Computed properties of GdScSb (P4/nmm)

The starting structure is a calculated one from the Open Quantum Materials Database.

How was it computed?
VASP relaxed the cell in PBEsol, with PBE PAW potentials (Sc_sv, Sb, Gd), a 500 eV cutoff, Gaussian smearing of 0.1 eV. That geometry also served for PBEsol+SOC (VASP). A copy was also relaxed with the machine-learned potential MACE-MPA-0.

Computing times, on virtual CPUs of a shared AMD EPYC server
Method | k-points | One run
PBEsol (VASP) | 9×9×5 | 8 min on 16 CPUs
PBEsol+SOC (VASP) | 9×9×5 | 27 min on 16 CPUs
rMS-RPBEl (VASP) | 9×9×5 | 43 min on 4 CPUs
MACE-MPA-0 | n/a | under 1 s on 1 CPU
One run is the wall time to compute the 6-atom cell from scratch, at fixed geometry with those k-points, plus any analysis of its bands, orbitals and charges, which differs between methods.

PBEsol: Without U the 4f levels lie too near the Fermi level. PBEsol+SOC: Without U the 4f levels lie too near the Fermi level; the spins' axis needn't be the easy one; such a functional's orbital moments tend to be too small, by 30 to 50% in metallic Fe and Co and several times over in CoO; the orbital moments and any gap depend on which of an open shell's states the run finds, which needn't be the lowest. Bulk GdScSb was computed with parallel spins. At its relaxed geometry under PBEsol, one antiparallel start ends about 30 meV per magnetic atom higher, and no other order was tried.

Where are the atoms?
The crystal is tetragonal (P4/nmm). Its primitive cell in POSCAR format:
GdScSb
1.0
4.3055 0 0
0 4.3055 0
0 0 8.1874
Sc Sb Gd
2 2 2
Direct
0 0 0
0.5 0.5 0
0.5 0 0.7398
0 0.5 0.2602
0.5 0 0.3509
0 0.5 0.6491

What does the calculation predict?
Property | Method and value
Formation energy (eV/atom) | PBEsol gives −0.912, MACE-MPA-0 gives −0.879
Spin moment per atom (μB) | PBEsol gives 2.34, PBEsol+SOC gives 2.32
Volume per atom (Å³) | PBEsol gives 25.30, MACE-MPA-0 gives 26.08
Bulk modulus (GPa) | MACE-MPA-0 gives 69

It has no band gap in PBEsol, and the states at the Fermi level are mainly Sc d and Gd f.

What is known of its stability?
At 0 K, MACE-MPA-0 finds no imaginary vibration in a supercell of 24 atoms.